Relaxed structures: La3Sc

Films of La3Sc with (0001) faces were cut to different thicknesses. Each has the bulk's composition, and bare surfaces. The in-plane lattice was held at the bulk's, and all atoms relaxed.

The (0001) surface of La3Sc (P63/mmc), 5.7 Å film, relaxed in LDA (VASP):
8
Lattice="7.0133 0 0 -3.5066 6.0737 0 0 0 15.8336" pbc="T T F"
La 1.788 1.032 6.586
La 5.225 1.032 6.586
La 3.507 4.009 6.586
Sc 0 4.049 6.679
Sc 3.507 2.025 9.155
La 0 2.065 9.247
La -1.719 5.041 9.247
La 1.719 5.041 9.247

The (0001) surface of La3Sc (P63/mmc), 8.5 Å film, relaxed in LDA (VASP):
12
Lattice="7.0133 0 0 -3.5066 6.0737 0 0 0 18.6671" pbc="T T F"
La 1.747 1.009 6.559
La 5.266 1.009 6.559
Sc 0 4.049 6.553
La 3.507 4.056 6.559
Sc 3.507 2.025 9.334
La 0 2.215 9.334
La -1.588 4.966 9.334
La 1.588 4.966 9.334
La 1.747 1.009 12.108
La 5.266 1.009 12.108
Sc 0 4.049 12.114
La 3.507 4.056 12.108

The (0001) surface of La3Sc (P63/mmc), 11.3 Å film, relaxed in LDA (VASP):
16
Lattice="7.0133 0 0 -3.5066 6.0737 0 0 0 21.5007" pbc="T T F"
Sc 0 4.049 6.541
La 1.812 1.046 6.56
La 5.202 1.046 6.56
La 3.507 3.982 6.56
La 0 2.106 9.241
La -1.683 5.021 9.241
La 1.683 5.021 9.241
Sc 3.507 2.025 9.27
Sc 0 4.049 12.23
La 1.824 1.053 12.259
La 5.189 1.053 12.259
La 3.507 3.968 12.259
La 0 2.092 14.94
La -1.695 5.028 14.94
La 1.695 5.028 14.94
Sc 3.507 2.025 14.959

The (0001) surface of La3Sc (P63/mmc), 14.2 Å film, relaxed in LDA (VASP):
20
Lattice="7.0133 0 0 -3.5066 6.0737 0 0 0 24.3343" pbc="T T F"
La 1.805 1.042 6.525
La 5.208 1.042 6.525
La 3.507 3.99 6.525
Sc 0 4.049 6.576
Sc 3.507 2.025 9.264
La 0 2.085 9.286
La -1.701 5.031 9.286
La 1.701 5.031 9.286
La 1.828 1.055 12.167
La 5.186 1.055 12.167
Sc 0 4.049 12.167
La 3.507 3.963 12.167
La 0 2.085 15.048
La -1.701 5.031 15.048
La 1.701 5.031 15.048
Sc 3.507 2.025 15.071
La 1.805 1.042 17.809
La 5.208 1.042 17.809
Sc 0 4.049 17.758
La 3.507 3.99 17.809
